Crystal record: SnSi6C4Ge3 (R3m)

The starting structure is that of SiC (R3m), with 1/7 of the Si replaced by Sn and 3/7 of the C replaced by Ge in one ordered arrangement.

Structure relaxed by PBE in the program VASP. Relaxed separately: the machine-learned potential MACE-MPA-0.

Computing times, on virtual CPUs of a shared server
Method | k-points | One run
PBE (VASP) | 10×10×10 | 3.6 min on 12 CPUs
MACE-MPA-0 | n/a | under 1 s on 1 CPU
One run is the wall time to compute the 14-atom cell from scratch, at fixed geometry with those k-points, plus any analysis of its bands, orbitals and charges, which differs between methods.

A machine-learned potential finds that this structure, once disturbed, distorts and gains at least 111 meV per atom. The density of states is a broadened average over interpolated bands, and can be 20% or more from the value at the Fermi level itself. The formation energy's elemental references include diamond-cubic C.

data_SnSi6C4Ge3
_symmetry_space_group_name_H-M 'R3m'
_symmetry_Int_Tables_number 160
_cell_length_a 3.177
_cell_length_b 3.177
_cell_length_c 71.321
_cell_angle_alpha 90
_cell_angle_beta 90
_cell_angle_gamma 120
loop_
_atom_site_label
_atom_site_fract_x
_atom_site_fract_y
_atom_site_fract_z
C1 0 0 0.8383
C2 0 0 0.4699
C3 0 0 0.207
C4 0 0 0.0481
Si1 0 0 0.8119
Si2 0 0 0.7221
Si3 0 0 0.5491
Si4 0 0 0.4434
Si5 0 0 0.1805
Si6 0 0 0.0209
Ge1 0 0 0.7566
Ge2 0 0 0.584
Ge3 0 0 0.3302
Sn1 0 0 0.2878

At 0 K, MACE-MPA-0 finds it unstable, with imaginary vibration in a supercell of 56 atoms (down to 196i cm⁻¹). In PBE it is unstable against its elements.

Property | PBE | MACE-MPA-0
Formation energy (eV/atom) | 0.175 | 0.110
Volume per atom (Å³) | 14.84 | 14.75
Bulk modulus (GPa) | n/a | 95
Density of states within 0.4 eV of E_F (states/eV per atom) | 0.26 | n/a

It has no band gap in PBE. The tight-binding model GFN1-xTB disagrees on the volume per atom, giving 15.89 Å³.